Relaxed structures: SnSi2

Biaxial strain was applied to SnSi2 in the (0001) plane. Positive strain is tensile. The atoms and the rest of the lattice relaxed, so that the only stress is the imposed one.

SnSi2 (P3m1), -1.2% biaxial strain in the (0001) plane, relaxed in PBE (GPAW):
{"group": "P3m1", "cell": {"a": 4.05, "c": 20.758}, "sites": [["Si", "1b", "1/3", "2/3", 0.3599], ["Si", "1b", "1/3", "2/3", 0.4743], ["Si", "1b", "1/3", "2/3", 0.6833], ["Si", "1b", "1/3", "2/3", 0.7984], ["Si", "1c", "2/3", "1/3", 0.2102], ["Si", "1c", "2/3", "1/3", 0.3247], ["Si", "1c", "2/3", "1/3", 0.6495], ["Si", "1c", "2/3", "1/3", 0.8314], ["Sn", "1b", "1/3", "2/3", 0.0259], ["Sn", "1b", "1/3", "2/3", 0.1623], ["Sn", "1c", "2/3", "1/3", 0.5228], ["Sn", "1c", "2/3", "1/3", 0.9574]]}

SnSi2 (P3m1), -2.4% biaxial strain in the (0001) plane, relaxed in PBE (GPAW):
{"group": "P3m1", "cell": {"a": 4.001, "c": 20.888}, "sites": [["Si", "1b", "1/3", "2/3", 0.3603], ["Si", "1b", "1/3", "2/3", 0.4737], ["Si", "1b", "1/3", "2/3", 0.6834], ["Si", "1b", "1/3", "2/3", 0.7977], ["Si", "1c", "2/3", "1/3", 0.2112], ["Si", "1c", "2/3", "1/3", 0.3248], ["Si", "1c", "2/3", "1/3", 0.6492], ["Si", "1c", "2/3", "1/3", 0.8311], ["Sn", "1b", "1/3", "2/3", 0.0266], ["Sn", "1b", "1/3", "2/3", 0.1622], ["Sn", "1c", "2/3", "1/3", 0.5234], ["Sn", "1c", "2/3", "1/3", 0.9562]]}

SnSi2 (P3m1), -3.6% biaxial strain in the (0001) plane, relaxed in PBE (GPAW):
{"group": "P3m1", "cell": {"a": 3.952, "c": 21.128}, "sites": [["Si", "1b", "1/3", "2/3", 0.3611], ["Si", "1b", "1/3", "2/3", 0.473], ["Si", "1b", "1/3", "2/3", 0.6831], ["Si", "1b", "1/3", "2/3", 0.7961], ["Si", "1c", "2/3", "1/3", 0.2133], ["Si", "1c", "2/3", "1/3", 0.3254], ["Si", "1c", "2/3", "1/3", 0.648], ["Si", "1c", "2/3", "1/3", 0.8303], ["Sn", "1b", "1/3", "2/3", 0.0282], ["Sn", "1b", "1/3", "2/3", 0.1632], ["Sn", "1c", "2/3", "1/3", 0.5238], ["Sn", "1c", "2/3", "1/3", 0.9544]]}

SnSi2 (P3m1), -3.6% biaxial strain in the (0001) plane, other dimensions held, relaxed in PBE (GPAW):
{"group": "P3m1", "cell": {"a": 3.952, "c": 20.647}, "sites": [["Si", "1b", "1/3", "2/3", 0.3602], ["Si", "1b", "1/3", "2/3", 0.4736], ["Si", "1b", "1/3", "2/3", 0.6834], ["Si", "1b", "1/3", "2/3", 0.7978], ["Si", "1c", "2/3", "1/3", 0.2114], ["Si", "1c", "2/3", "1/3", 0.325], ["Si", "1c", "2/3", "1/3", 0.6496], ["Si", "1c", "2/3", "1/3", 0.8307], ["Sn", "1b", "1/3", "2/3", 0.0269], ["Sn", "1b", "1/3", "2/3", 0.1618], ["Sn", "1c", "2/3", "1/3", 0.5241], ["Sn", "1c", "2/3", "1/3", 0.9555]]}
